Trigonal TaVCSi from first principles

TaVCSi was derived from TaNbCSi (R3m; itself made from TaC by substitution) by replacing Nb by V.

The geometry is from PBE (GPAW, 500 eV cutoff) under symmetry constraints. Values from the machine-learned potential PET-OMat-S follow a separate relaxation.

Computing times, on virtual CPUs of a shared server
Method | k-points | One run
PBE (GPAW) | 14×14×14 | 3.5 min on 6 CPUs
PET-OMat-S | n/a | under 1 s on 1 CPU
One run is the wall time to compute the 4-atom cell from scratch, at fixed geometry with those k-points, plus any analysis of its bands, orbitals and charges, which differs between methods.

A machine-learned potential finds that this structure, once disturbed, distorts and gains at least 19 meV per atom. The density of states is a broadened average over interpolated bands, and can be 20% or more from the value at the Fermi level itself. The formation energy's elemental references include diamond-cubic C. The Fermi velocity is from interpolated bands, which at times puts it 10 to 20% too low.

Trigonal, R3m (No. 160, hexagonal axes), with a = 3.040 Å, c = 19.492 Å
C 3a (0, 0, 0.2558)
Si 3a (0, 0, 0.7457)
V 3a (0, 0, 0.9750)
Ta 3a (0, 0, 0.5235)

Property | PBE | PET-OMat-S
Formation energy (eV/atom) | −0.401 | −0.412
Volume per atom (Å³) | 13.00 | 12.89
Density of states at E_F (states/eV per atom) | 0.90 | n/a
Mean Fermi velocity (10⁵ m/s) | 3.5 | n/a

It has no band gap in PBE, and the states at the Fermi level are mainly V d and Ta d.

At 0 K, PET-OMat-S finds almost no stiffness against one strain.